Crystal record: Cu3VSe2Te2 (I-4m2)

Cu3VSe2Te2 was derived from Cu3VSe2Te2 (Cmm2) by rearranging the Se and Te atoms into a pattern of space group C2.

How was it computed?
HSE06: hybrid DFT (VASP), gave the structure
r2SCAN: meta-GGA DFT (VASP), relaxed for itself
MACE-MPA-0: machine-learned potential, relaxed for itself

Computing times, on virtual CPUs of a shared AMD EPYC server
Method | k-points | One run
HSE06 (VASP) | 2×2×2 | 9.6 min on 16 CPUs
r2SCAN (VASP) | 4×4×4 | 4.4 min on 16 CPUs
PBEsol0 (VASP) | 2×2×2 | 6 min on 16 CPUs
MACE-MPA-0 | n/a | under 1 s on 1 CPU
One run is the wall time to compute the 16-atom cell from scratch, at fixed geometry with those k-points, plus any analysis of its bands, orbitals and charges, which differs between methods. Semilocal runs correct the energies, forces and stresses of HSE06 (VASP) for a coarse k-mesh, and a single run's time leaves them out.

Spin-orbit coupling is left out of the properties listed below, though the crystal holds Te. The HSE06 k-mesh is coarse, which can put its gap about 0.05 eV off.

Where are the atoms?
data_Cu3VSe2Te2
_symmetry_space_group_name_H-M 'I-4m2'
_symmetry_Int_Tables_number 119
_cell_length_a 8.223
_cell_length_b 8.223
_cell_length_c 11.628
_cell_angle_alpha 90
_cell_angle_beta 90
_cell_angle_gamma 90
loop_
_atom_site_label
_atom_site_fract_x
_atom_site_fract_y
_atom_site_fract_z
V1 0 0 0.249
Cu1 0.257 0.243 0.25
Cu2 0 0 0
Cu3 0 0 0.5
Se1 0.2301 0 0.1339
Te1 0 0.2524 0.3747

What does the calculation predict?
Property | HSE06 | r2SCAN | MACE-MPA-0
Band gap (eV) | 1.33 | 0.71 | n/a
Formation energy (eV/atom) | −0.485 | −0.439 | −0.374
Volume per atom (Å³) | 24.57 | 23.69 | 24.49
Bulk modulus (GPa) | n/a | n/a | 28
Harmonic-mean electron mass (m_e) | n/a | 1.373 | n/a

In HSE06 the gap is indirect; the valence edge is mainly Te p and Cu d; the conduction edge is mainly V d. The hybrid PBEsol0 in the program VASP disagrees on the band gap, giving 1.98 eV.

What is known of its stability?
At 0 K, MACE-MPA-0 finds no imaginary vibration at the zone centre. In HSE06 another ordering, of space group Cmm2, lies 5 meV/atom lower.